Relaxed structures: VPt3

In VPt3, a fraction x of the Pt atoms was replaced by Fe. Every composition used one cell of 8 atoms with 6 of these sites, and the atoms and the lattice relaxed.

VFe3 (Fmmm), spin-polarized, relaxed in PBEsol (VASP) (doubtful):
{"group": "Fmmm", "cell": {"a": 4.802, "b": 4.804, "c": 7.849}, "sites": [["Fe", "4b", 0, 0, 0.5], ["Fe", "8f", 0.25, 0.25, 0.25], ["V", "4a", 0, 0, 0]]}
